Crystal record: NaAg2LaP2 (P-3m1)

This crystal was built from NaLi2LaP2 (P-3m1) by replacing Li by Ag.

Structure relaxed by r2SCAN in the program VASP. Also run on that structure: the hybrid HSE06 (VASP). Relaxed separately: PBEsol (GPAW) and the machine-learned potential PET-OMAD-S.

Computing times, on virtual CPUs of a shared AMD EPYC server
Method | k-points | One run
r2SCAN (VASP) | 11×11×6 | not given
r2SCAN (GPAW) | 11×11×6 | 5.3 min on 8 CPUs
PBEsol (GPAW) | 11×11×6 | 2 min on 4 CPUs
HSE06 (VASP) | 10×10×6 | not given
PET-OMAD-S | n/a | under 1 s on 1 CPU
One run is the wall time to compute the 6-atom cell from scratch, at fixed geometry with those k-points, plus any analysis of its bands, orbitals and charges, which differs between methods. HSE06 (VASP) takes its exact exchange from every second k-point along each axis.

The formation energy's elemental references include orthorhombic P.

The crystal is trigonal (P-3m1). Its primitive cell in JSON:
{"lattice_angstrom": [[4.3482, 0.0, 0.0], [-2.1741, 3.7656, 0.0], [0.0, 0.0, 7.7046]], "species": ["Ag", "Ag", "Na", "P", "P", "La"], "fractional": [[0.3333, 0.6667, 0.2182], [0.6667, 0.3333, 0.7818], [0.0, 0.0, 0.0], [0.3333, 0.6667, 0.7323], [0.6667, 0.3333, 0.2677], [0.0, 0.0, 0.5]]}

Property | r2SCAN | HSE06 | PBEsol | PET-OMAD-S
Band gap (eV) | 0.20 | 0.38 | 0.00 | n/a
Formation energy (eV/atom) | −0.763 | n/a | −0.664 | −0.671
Volume per atom (Å³) | 21.03 | n/a | 20.48 | 20.62
Bulk modulus (GPa) | n/a | n/a | n/a | 48

VdW-DF2 in the program VASP disagrees on the volume per atom, giving 23.39 Å³.

At 0 K, PET-OMAD-S finds no imaginary vibration in a supercell of 24 atoms.